Relaxed structures: Zr3B4

In Zr3B4, a fraction x of the Zr atoms was replaced by Mn. Every composition used one cell of 7 atoms with 3 of these sites, and the atoms and the lattice relaxed.

Zr2MnB4 (Immm), spin-polarized, relaxed in PBEsol (our DFT code):
{"group": "Immm", "cell": {"a": 3.122, "b": 3.345, "c": 14.358}, "sites": [["B", "4i", 0, 0, 0.4412], ["B", "4j", 0, 0.5, 0.1158], ["Mn", "2a", 0, 0, 0], ["Zr", "4j", 0, 0.5, 0.3215]]}

Zr2MnB4 (Immm), spin-polarized, relaxed in r2SCAN+rVV10 (our DFT code):
{"group": "Immm", "cell": {"a": 3.152, "b": 3.458, "c": 14.389}, "sites": [["B", "4i", 0, 0, 0.4409], ["B", "4j", 0, 0.5, 0.1197], ["Mn", "2a", 0, 0, 0], ["Zr", "4j", 0, 0.5, 0.3212]]}

Zr2MnB4 (Immm), spin-polarized, relaxed in HSE06 (our DFT code) (doubtful):
{"group": "Immm", "cell": {"a": 3.167, "b": 3.52, "c": 14.371}, "sites": [["B", "4i", 0, 0, 0.4394], ["B", "4j", 0, 0.5, 0.1242], ["Mn", "2a", 0, 0, 0], ["Zr", "4j", 0, 0.5, 0.3208]]}

ZrMn2B4 (Imm2), spin-polarized, relaxed in PBEsol (our DFT code) (doubtful: it relaxed to a cell whose proportions differ from the given one's by over 8%):
{"group": "Imm2", "cell": {"a": 2.98, "b": 2.982, "c": 14.447}, "sites": [["B", "2a", 0, 0, 0.4444], ["B", "2a", 0, 0, 0.5631], ["B", "2b", 0, 0.5, 0.1294], ["B", "2b", 0, 0.5, 0.8912], ["Mn", "2a", 0, 0, 0.0018], ["Mn", "2b", 0, 0.5, 0.6628], ["Zr", "2b", 0, 0.5, 0.3072]]}

Mn3B4 (Immm), spin-polarized, relaxed in r2SCAN-L (VASP):
{"group": "Immm", "cell": {"a": 2.946, "b": 2.989, "c": 12.793}, "sites": [["B", "4i", 0, 0, 0.4332], ["B", "4j", 0, 0.5, 0.1417], ["Mn", "2a", 0, 0, 0], ["Mn", "4j", 0, 0.5, 0.3127]]}

Mn3B4 (Immm), spin-polarized, relaxed in r2SCAN+rVV10 (our DFT code):
{"group": "Immm", "cell": {"a": 2.94, "b": 2.994, "c": 12.854}, "sites": [["B", "4i", 0, 0, 0.4334], ["B", "4j", 0, 0.5, 0.1417], ["Mn", "2a", 0, 0, 0], ["Mn", "4j", 0, 0.5, 0.3126]]}

Mn3B4 (Immm), spin-polarized, relaxed in HSE06 (our DFT code) (doubtful):
{"group": "Immm", "cell": {"a": 2.967, "b": 3.132, "c": 12.98}, "sites": [["B", "4i", 0, 0, 0.4341], ["B", "4j", 0, 0.5, 0.1392], ["Mn", "2a", 0, 0, 0], ["Mn", "4j", 0, 0.5, 0.3137]]}
